Relaxed structures: Mg3Zn5O8

The Mg and Zn atoms of Mg3Zn5O8 were arranged in different patterns on the sites that they share. All patterns used one cell of 16 atoms with 8 of these sites, and the atoms and the lattice relaxed.

Mg3Zn5O8 (Pm), Pm order with 42% unlike pairs, relaxed in PBEsol (VASP):
{"group": "Pm", "cell": {"a": 7.639, "b": 3.262, "c": 7.64, "beta": 94.74}, "sites": [["Mg", "1a", 0.3355, 0, 0.6713], ["Mg", "1b", 0.1668, 0.5, 0.336], ["Mg", "1b", 0.5894, 0.5, 0.4172], ["O", "1a", 0.1473, 0, 0.477], ["O", "1a", 0.224, 0, 0.8943], ["O", "1a", 0.6397, 0, 0.9731], ["O", "1a", 0.7271, 0, 0.3916], ["O", "1b", 0.394, 0.5, 0.2297], ["O", "1b", 0.4731, 0.5, 0.6386], ["O", "1b", 0.8914, 0.5, 0.7237], ["O", "1b", 0.9758, 0.5, 0.1446], ["Zn", "1a", 0.4152, 0, 0.0871], ["Zn", "1a", 0.8326, 0, 0.1645], ["Zn", "1a", 0.9209, 0, 0.5813], ["Zn", "1b", 0.0815, 0.5, 0.9182], ["Zn", "1b", 0.6644, 0.5, 0.8305]]}

Mg3Zn5O8 (Pm), Pm order with 54% unlike pairs, relaxed in PBEsol (VASP):
{"group": "Pm", "cell": {"a": 7.634, "b": 3.264, "c": 7.637, "beta": 94.58}, "sites": [["Mg", "1b", 0.1643, 0.5, 0.3314], ["Mg", "1b", 0.5855, 0.5, 0.4132], ["Mg", "1b", 0.6627, 0.5, 0.8339], ["O", "1a", 0.1414, 0, 0.4706], ["O", "1a", 0.2234, 0, 0.8897], ["O", "1a", 0.6395, 0, 0.972], ["O", "1a", 0.7239, 0, 0.3894], ["O", "1b", 0.3912, 0.5, 0.2255], ["O", "1b", 0.4754, 0.5, 0.6387], ["O", "1b", 0.8871, 0.5, 0.7216], ["O", "1b", 0.9741, 0.5, 0.1391], ["Zn", "1a", 0.332, 0, 0.663], ["Zn", "1a", 0.4148, 0, 0.0828], ["Zn", "1a", 0.831, 0, 0.1631], ["Zn", "1a", 0.9171, 0, 0.5801], ["Zn", "1b", 0.0807, 0.5, 0.9114]]}

Mg3Zn5O8 (Pm), Pm order with 46% unlike pairs, relaxed in PBEsol (VASP):
{"group": "Pm", "cell": {"a": 7.642, "b": 3.261, "c": 7.642, "beta": 94.96}, "sites": [["Mg", "1a", 0.3326, 0, 0.6662], ["Mg", "1a", 0.8346, 0, 0.1634], ["Mg", "1b", 0.5859, 0.5, 0.4173], ["O", "1a", 0.1419, 0, 0.4728], ["O", "1a", 0.2225, 0, 0.8894], ["O", "1a", 0.6405, 0, 0.9732], ["O", "1a", 0.7232, 0, 0.3863], ["O", "1b", 0.3936, 0.5, 0.2253], ["O", "1b", 0.4709, 0.5, 0.6378], ["O", "1b", 0.8886, 0.5, 0.7208], ["O", "1b", 0.9726, 0.5, 0.139], ["Zn", "1a", 0.4137, 0, 0.0822], ["Zn", "1a", 0.9147, 0, 0.578], ["Zn", "1b", 0.0808, 0.5, 0.915], ["Zn", "1b", 0.1658, 0.5, 0.3291], ["Zn", "1b", 0.6619, 0.5, 0.8298]]}
